Mg4ZnSe5 (R3m)

The starting structure is a calculated one from the Alexandria database (agm006125223).

Our DFT code relaxed the cell in r2SCAN, with our DFT code's soft PAW datasets, plane waves to 500 eV, Gaussian smearing of 0.02 eV. That geometry also served for the hybrid HSE06 (our DFT code). A copy was also relaxed with PBEsol (VASP).

Computing times, on virtual CPUs of a shared AMD EPYC server
Method | k-points | One run
r2SCAN (our DFT code) | 6×6×6 | 96 s on 1 CPU
PBEsol (VASP) | 6×6×6 | not given
SCAN (VASP) | 6×6×6 | not given
TASK (VASP) | 6×6×6 | not given
B1WC (VASP) | 4×4×4 | not given
HSE06 (our DFT code) | 4×4×4 | 71 s on 2 CPUs
One run is the wall time to compute the 10-atom cell from scratch, at fixed geometry with those k-points, plus any analysis of its bands, orbitals and charges, which differs between methods.

For the thermal conductivity, force constants were fitted to randomly displaced supercells, with k-meshes of their own, for the phonons' Boltzmann equation with three-phonon, four-phonon and isotope scattering. The crystal is perfect, ordered and at its 0 K volume, and conduction and scattering by electrons are left out. With r2SCAN or PBEsol, half of about 90 measured crystals came within a fifth and nine in ten within a factor of 2, not counting the softest and most anharmonic, for which no value is given. A random alloy can conduct several times less than an ordered one, and tens of times less if its masses differ widely. A learned potential lacks long-range dipole forces, and is typically 10 to 25% from DFT.

Trigonal, R3m (No. 160, hexagonal axes), with a = 4.162 Å, c = 51.110 Å
Mg 3a (0, 0, 0.0001), 3a (0, 0, 0.1981), 3a (0, 0, 0.4012), 3a (0, 0, 0.5991)
Zn 3a (0, 0, 0.7995)
Se 3a (0, 0, 0.1476), 3a (0, 0, 0.3508), 3a (0, 0, 0.5487), 3a (0, 0, 0.7515), 3a (0, 0, 0.9498)

Property | r2SCAN | HSE06 | PBEsol
Band gap (eV) | 2.54 | 3.02 | 1.87
Formation energy (eV/atom) | −1.333 | n/a | −1.094
Volume per atom (Å³) | 25.56 | n/a | 25.37
Mean lattice thermal conductivity at 300 K (W/(m K)) | 13.9 | n/a | 10.6

In r2SCAN the gap is direct; the valence edge is mainly Se p; the conduction edge is mainly Zn s, Se s and Mg s.

At 0 K, r2SCAN finds no imaginary vibration at the zone centre.